Crystal record: GaB7N4P4 (Pmm2)

This crystal was built from AlB7N4P4 (Pmm2; itself made from BN by substitution) by replacing Al by Ga.

We optimised the atoms and lattice with plane-wave PBE+D3(BJ) in VASP, keeping the symmetry. For comparison we relaxed it with the machine-learned potential PET-MAD-S 1.6+D3(BJ).

Computing times, on virtual CPUs of a shared server
Method | k-points | One run
PBE+D3(BJ) (VASP) | 5×4×5 | 5.4 min on 1 CPU
PET-MAD-S 1.6+D3(BJ) | n/a | 1.5 s on 1 CPU
One run is the wall time to compute the 16-atom cell from scratch, at fixed geometry with those k-points, plus any analysis of its bands, orbitals and charges, which differs between methods.

A machine-learned potential finds that this structure, once disturbed, distorts and gains at least 73 meV per atom. The formation energy's elemental references include orthorhombic P.

data_GaB7N4P4
_symmetry_space_group_name_H-M 'Pmm2'
_symmetry_Int_Tables_number 25
_cell_length_a 5.888
_cell_length_b 6.598
_cell_length_c 5.122
_cell_angle_alpha 90
_cell_angle_beta 90
_cell_angle_gamma 90
loop_
_atom_site_label
_atom_site_fract_x
_atom_site_fract_y
_atom_site_fract_z
B1 0.2123 0 0.9907
B2 0.2277 0.5 0.9637
B3 0.5 0 0.4977
B4 0.5 0.5 0.5539
B5 0 0 0.5673
N1 0.2723 0.5 0.6807
N2 0 0.5 0.0881
N3 0 0 0.8484
Ga1 0 0.5 0.4666
P1 0.5 0.5 0.1748
P2 0.5 0 0.845
P3 0.2342 0 0.344

Ga has 3 N at 1.94 Å.

Method | Band gap (eV) | Formation energy (eV/atom) | Volume per atom (Å³)
PBE+D3(BJ) | 0.02 | −0.323 | 12.44
PET-MAD-S 1.6+D3(BJ) | n/a | −0.403 | 12.66

The tight-binding model GFN1-xTB disagrees on the band gap, giving 0.43 eV.

At 0 K, PET-MAD-S 1.6+D3(BJ) finds it unstable, with imaginary vibration at the zone centre (down to 98i cm⁻¹).